Relaxed structures: Ga4P2AsSb

In Ga4P2AsSb, every Ga atom was replaced by B, Al or In. Each began in the structure of Ga4P2AsSb, and the atoms and the lattice relaxed within its symmetry.

Ga4P2AsSb (R3m), relaxed in PBE (VASP):
{"group": "R3m", "cell": {"a": 4.063, "c": 39.908}, "sites": [["As", "3a", 0, 0, 0.1875], ["Ga", "3a", 0, 0, 0.2499], ["Ga", "3a", 0, 0, 0.5], ["Ga", "3a", 0, 0, 0.7553], ["Ga", "3a", 0, 0, 0.9943], ["P", "3a", 0, 0, 0.4401], ["P", "3a", 0, 0, 0.9349], ["Sb", "3a", 0, 0, 0.688]]}

Ga4P2AsSb (R3m), relaxed in PBEsol+D3(BJ) (SIESTA):
{"group": "R3m", "cell": {"a": 3.991, "c": 39.202}, "sites": [["As", "3a", 0, 0, 0.8125], ["Ga", "3a", 0, 0, 0.0056], ["Ga", "3a", 0, 0, 0.2449], ["Ga", "3a", 0, 0, 0.5], ["Ga", "3a", 0, 0, 0.75], ["P", "3a", 0, 0, 0.0652], ["P", "3a", 0, 0, 0.5601], ["Sb", "3a", 0, 0, 0.3118]]}

Al4P2AsSb (R3m), relaxed in PBE (VASP):
{"group": "R3m", "cell": {"a": 4.055, "c": 39.893}, "sites": [["Al", "3a", 0, 0, 0.0058], ["Al", "3a", 0, 0, 0.2446], ["Al", "3a", 0, 0, 0.4999], ["Al", "3a", 0, 0, 0.7502], ["As", "3a", 0, 0, 0.8125], ["P", "3a", 0, 0, 0.0656], ["P", "3a", 0, 0, 0.5598], ["Sb", "3a", 0, 0, 0.3116]]}

In4P2AsSb (R3m), relaxed in PBE (VASP):
{"group": "R3m", "cell": {"a": 4.369, "c": 42.989}, "sites": [["As", "3a", 0, 0, 0.8124], ["In", "3a", 0, 0, 0.0053], ["In", "3a", 0, 0, 0.2451], ["In", "3a", 0, 0, 0.4999], ["In", "3a", 0, 0, 0.7501], ["P", "3a", 0, 0, 0.0652], ["P", "3a", 0, 0, 0.5602], ["Sb", "3a", 0, 0, 0.3117]]}

In4P2AsSb (R3m), relaxed in PBEsol+D3(BJ) (SIESTA):
{"group": "R3m", "cell": {"a": 4.284, "c": 42.157}, "sites": [["As", "3a", 0, 0, 0.8124], ["In", "3a", 0, 0, 0.0053], ["In", "3a", 0, 0, 0.2452], ["In", "3a", 0, 0, 0.4999], ["In", "3a", 0, 0, 0.7501], ["P", "3a", 0, 0, 0.0653], ["P", "3a", 0, 0, 0.5603], ["Sb", "3a", 0, 0, 0.3115]]}

Al4P2AsSb (R3m), held on the lattice of Ga4P2AsSb, relaxed in PBE (VASP):
{"group": "R3m", "cell": {"a": 4.063, "c": 39.907}, "sites": [["Al", "3a", 0, 0, 0.0058], ["Al", "3a", 0, 0, 0.2445], ["Al", "3a", 0, 0, 0.4999], ["Al", "3a", 0, 0, 0.7502], ["As", "3a", 0, 0, 0.8125], ["P", "3a", 0, 0, 0.0656], ["P", "3a", 0, 0, 0.5598], ["Sb", "3a", 0, 0, 0.3117]]}
